Relaxed structures: SnSSe

In SnSSe, one Se atom in 8 (site 2 of 2) was replaced by Br, Sb or Te. All runs used one cell of 24 atoms, in which the atoms and the lattice relaxed.

SnSSe (R3m), relaxed in PBEsol:
{"group": "R3m", "cell": {"a": 7.509, "c": 18.302}, "sites": [["S", "3a", 0, 0, 0.8712], ["S", "9b", 0.1735, 0.3469, 0.2084], ["Se", "3a", 0, 0, 0.372], ["Se", "9b", 0.1713, 0.3427, 0.7087], ["Sn", "3a", 0, 0, 0.6248], ["Sn", "9b", 0.0021, 0.5011, 0.1269]]}

Br substituting for Se (site 2 of 2) in SnSSe (R3m), 1 in 8, relaxed in r2SCAN:
24
Lattice="-3.7791 -6.567 0.0335 3.7977 -6.5777 0 -0.061 4.3499 12.3532" pbc="T T T"
Sn 0.024 -8.757 0.767
S 0 -6.677 2.348
S 1.937 -3.267 2.259
S -1.985 -3.239 2.348
S 0.033 0.019 2.424
Sn -0.056 -10.896 3.775
Sn -1.868 -7.756 3.775
Sn 1.892 -7.678 3.826
Se 0.016 -8.761 5.443
Se 1.909 -5.454 5.397
Se 0.029 -2.198 5.397
Br -1.767 -5.406 5.456
Sn -0.148 -0.085 7.075
S 1.74 -1.072 8.502
S -0.058 2.042 8.502
S -0.042 -4.409 8.62
S -1.91 -1.102 8.552
Sn -1.947 -5.509 10.039
Sn 1.853 -5.511 10.042
Sn -0.048 -2.218 10.042
Se -0.045 -6.648 11.596
Se -1.982 -3.292 11.596
Se 1.901 -3.287 11.597
Se -0.049 -0.028 11.618

Br substituting for Se (site 2 of 2) in SnSSe (R3m), 1 in 8, relaxed in PBEsol:
24
Lattice="-3.7487 -6.5082 0.0296 3.7619 -6.5158 0 -0.0528 4.3133 12.2239" pbc="T T T"
Sn 0.017 -8.678 0.749
S 1.896 -3.249 2.222
S -0.006 -6.59 2.309
S -1.948 -3.225 2.309
S 0.035 0.02 2.37
Sn -0.059 -10.793 3.734
Sn -1.853 -7.686 3.734
Sn 1.872 -7.607 3.781
Se 1.863 -5.386 5.347
Se 0.029 -2.209 5.347
Se 0.015 -8.679 5.419
Br -1.733 -5.344 5.407
Sn -0.137 -0.079 6.992
S -1.908 -1.102 8.45
S 1.752 -1.069 8.4
S -0.05 2.052 8.4
S -0.035 -4.364 8.503
Sn -1.926 -5.456 9.932
Sn 1.843 -5.457 9.937
Sn -0.042 -2.191 9.937
Se -0.041 -6.621 11.482
Se -1.993 -3.241 11.482
Se 1.92 -3.235 11.487
Se -0.041 -0.024 11.534

Sb substituting for Se (site 2 of 2) in SnSSe (R3m), 1 in 8, relaxed in r2SCAN:
24
Lattice="-3.65 -6.5174 0.008 3.8192 -6.6151 0 -0.0705 4.3694 12.569" pbc="T T T"
Sn 0.142 -8.738 0.777
S 0.133 -6.677 2.3
S -1.897 -3.162 2.3
S 1.987 -3.263 2.363
S -0.064 -0.037 2.418
Sn 0.148 -10.916 3.816
Sn -1.742 -7.644 3.816
Sn 1.933 -7.704 3.867
Se 0.099 -8.763 5.487
Se 1.833 -5.515 5.474
Sb -1.505 -5.279 5.523
Se -0.04 -2.27 5.474
Sn -0.013 -0.008 7.182
S 1.777 -1.084 8.723
S -1.795 -1.036 8.689
S -0.051 2.081 8.723
S 0.022 -4.398 8.784
Sn -1.84 -5.472 10.221
Sn 1.922 -5.513 10.212
Sn 0.005 -2.194 10.212
Se 1.947 -3.286 11.742
Se 0.038 -6.605 11.787
Se -1.882 -3.28 11.787
Se -0.042 -0.024 11.815

Sb substituting for Se (site 2 of 2) in SnSSe (R3m), 1 in 8, relaxed in PBEsol (doubtful: this method may have relaxed the cell to another structure than the given one):
24
Lattice="-3.6541 -6.4093 -0.0136 3.7236 -6.4494 0 -0.0005 4.2993 12.5069" pbc="T T T"
Sn 0.066 -8.561 0.73
S 0.036 -6.507 2.279
S -1.894 -3.164 2.279
S 1.892 -3.207 2.298
S -0.102 -0.059 2.374
Sn 0.02 -10.722 3.749
Sn -1.828 -7.521 3.749
Sn 1.794 -7.563 3.85
Se 1.655 -5.37 5.439
Se -0.1 -2.331 5.439
Se -0.019 -8.61 5.52
Sb -1.254 -5.024 5.514
Sn 0.074 0.043 7.154
S -1.74 -1.004 8.624
S 0.047 -4.273 8.696
S 1.855 -1.057 8.676
S 0.012 2.135 8.676
Sn -1.807 -5.343 10.148
Sn 1.915 -5.357 10.151
Sn 0.042 -2.113 10.151
Se 0.052 -6.497 11.716
Se -1.877 -3.156 11.716
Se 1.976 -3.159 11.704
Se 0.013 0.007 11.793

Te substituting for Se (site 2 of 2) in SnSSe (R3m), 1 in 8, relaxed in r2SCAN:
24
Lattice="-3.7823 -6.5949 0.0187 3.8201 -6.6167 0 -0.0432 4.3862 12.3949" pbc="T T T"
Sn 0.028 -8.806 0.784
S 0.027 -6.739 2.314
S 2.005 -3.254 2.317
S -2.002 -3.224 2.314
S -0.009 -0.005 2.414
Sn 0.023 -10.988 3.82
Sn -1.863 -7.719 3.82
Sn 1.907 -7.722 3.825
Se 0.01 -8.817 5.415
Se 1.907 -5.511 5.386
Se 0.001 -2.21 5.386
Te -1.698 -5.392 5.506
Sn -0.039 -0.022 7.017
S -1.832 -1.058 8.549
S 1.751 -1.08 8.572
S -0.06 2.056 8.572
S -0.033 -4.43 8.662
Sn -1.946 -5.534 10.07
Sn 1.885 -5.541 10.059
Sn -0.036 -2.214 10.059
Se -0.027 -6.647 11.619
Se -1.95 -3.317 11.619
Se 1.892 -3.319 11.606
Se -0.048 -0.028 11.65

Te substituting for Se (site 2 of 2) in SnSSe (R3m), 1 in 8, relaxed in PBEsol:
24
Lattice="-3.7506 -6.5255 0.0277 3.7759 -6.5401 0 -0.0536 4.3291 12.287" pbc="T T T"
Sn 0.013 -8.713 0.773
S 0.018 -6.634 2.291
S -1.96 -3.207 2.291
S 1.962 -3.227 2.279
S 0.001 0.001 2.365
Sn 0.021 -10.865 3.791
Sn -1.847 -7.63 3.791
Sn 1.879 -7.635 3.79
Se 1.847 -5.421 5.331
Se 0.004 -2.23 5.331
Se -0.001 -8.721 5.407
Te -1.654 -5.315 5.534
Sn -0.054 -0.031 6.958
S -1.85 -1.068 8.459
S 1.74 -1.095 8.492
S -0.078 2.055 8.492
S -0.059 -4.394 8.565
Sn -1.952 -5.487 9.99
Sn 1.845 -5.488 9.979
Sn -0.054 -2.198 9.979
Se -0.051 -6.623 11.53
Se -1.985 -3.273 11.53
Se 1.882 -3.273 11.528
Se -0.061 -0.035 11.587
